Relaxed structures: InGaAl2P4

The amount of Ge in InGaAl2P4 was varied, by putting it in place of one P atom (next to 1 Al, 2 Ga and 1 In) in cells of 32, 16 and 8 atoms. In each cell the atoms and the lattice relaxed.

Ge substituting for P (next to 1 Al, 2 Ga and 1 In) in InGaAl2P4 (Pm), 6.25% Ge, relaxed in PBE (VASP):
32
Lattice="4.5672 0 6.456 -6.9166 7.9685 0.0465 -6.9166 -7.9685 0.0465" pbc="T T T"
In -3.483 1.992 0.045
Al -6.937 -0.005 0.054
In -10.374 1.992 0.076
Al -6.937 3.989 0.054
P -7.952 -5.976 0.917
P -4.694 -3.958 0.891
P -7.971 -2.003 0.9
P -11.611 -0.026 0.938
P -4.735 -0.006 0.927
P -7.971 1.992 0.902
P -4.735 3.991 0.927
P -7.971 5.987 0.9
Al -1.163 -1.976 3.249
Ga -4.581 -3.951 3.266
Al -8.08 -2.008 3.296
Ga -11.498 -0.033 3.312
Ga -4.671 -0.006 3.295
Al -8.093 1.992 3.299
Al -1.296 1.992 3.294
Ga -4.671 3.991 3.295
Ge -5.774 -5.976 3.921
P -5.787 -2.001 3.977
P -5.8 1.992 3.997
P -5.787 5.985 3.977
P -2.282 -3.964 4.07
P -9.198 -0.02 4.116
P -2.37 -0.021 4.079
P -2.37 4.006 4.079
Al -2.338 -3.976 6.502
In -5.795 -2.017 6.501
In 1.122 -1.967 6.454
Al -9.254 -0.008 6.548

Ge substituting for P (next to 1 Al, 2 Ga and 1 In) in InGaAl2P4 (Pm), 12.5% Ge, relaxed in PBE (VASP):
16
Lattice="0 7.9892 0 6.9855 -3.9946 0.008 -4.6646 0 -6.4674" pbc="T T T"
In -1.149 -1.997 -6.46
Al 2.321 0.005 -6.45
In -1.162 1.997 -6.458
Al 2.321 3.989 -6.45
P 1.259 -1.997 -5.631
P -2.442 -0.006 -5.586
P 1.255 1.997 -5.622
P -2.442 4 -5.586
Al 1.173 1.997 -3.228
Ga -2.292 4.02 -3.191
Al 1.071 5.992 -3.229
Ga -2.292 7.964 -3.191
Ge 3.445 -1.997 -2.624
P 3.495 1.997 -2.529
P 0.006 0.005 -2.42
P 0.006 3.989 -2.42

Ge substituting for P (next to 1 Al, 2 Ga and 1 In) in InGaAl2P4 (Pm), 25% Ge, relaxed in PBE (VASP):
8
Lattice="0 -3.9518 0 -7.1435 0 0.0027 2.3835 0 -6.4942" pbc="T T T"
In -1.179 -1.976 -6.488
Al -4.764 0 -6.459
P 1.257 -1.976 -5.663
P -2.509 0 -5.591
Al 1.127 -1.976 -3.264
Ga -2.233 0 -3.202
Ge -3.622 -1.976 -2.626
P 0.028 0 -2.414
